Crystal record: Cd2ZnO3 (C2/m)

Cd2ZnO3 was modelled from Mg2ZnO3 (C2/m; itself made from MgO by substitution) by replacing Mg by Cd.

VASP relaxed the cell in PBEsol, with PBE PAW potentials (O, Zn, Cd), a 520 eV cutoff, Gaussian smearing of 0.1 eV. A copy was also relaxed with the machine-learned potential MACE-MPA-0.

Computing times, on virtual CPUs of a shared server
Method | k-points | One run
PBEsol (VASP) | 9×9×6 | 3 min on 12 CPUs
MACE-MPA-0 | n/a | under 1 s on 1 CPU
One run is the wall time to compute the 12-atom cell from scratch, at fixed geometry with those k-points, plus any analysis of its bands, orbitals and charges, which differs between methods.

The density of states is a broadened average over interpolated bands, and can be 20% or more from the value at the Fermi level itself. The orbitals' densities at the program's own Fermi level add up to more than the PBEsol density of states. Two such values in three are over 10% too low, and some by half.

Formation energy (eV/atom): PBEsol gives −1.141, MACE-MPA-0 gives −1.212
Volume per atom (Å³): PBEsol gives 11.96, MACE-MPA-0 gives 12.45
Bulk modulus (GPa): MACE-MPA-0 gives 135
Density of states within 0.4 eV of E_F (states/eV per atom): PBEsol gives 0.03

It has no band gap in PBEsol, and the states at the Fermi level are mainly O p and Cd s.

At 0 K, MACE-MPA-0 finds it unstable, with imaginary vibration at the zone centre (down to 103i cm⁻¹).

The crystal is monoclinic (C2/m). Its primitive cell in POSCAR format:
Cd2ZnO3
1.0
-2.3097 -5.0467 0.006
2.3097 -5.0467 0.006
0 2.0233 6.1544
O Cd Zn
6 4 2
Direct
0.9913 0.9913 0.2754
0.68 0.68 0.5738
0.0087 0.0087 0.7246
0.328 0.328 0.9007
0.672 0.672 0.0993
0.32 0.32 0.4262
0.1635 0.1635 0.0855
0.5046 0.5046 0.7434
0.8365 0.8365 0.9145
0.4954 0.4954 0.2566
0.8311 0.8311 0.4199
0.1689 0.1689 0.5801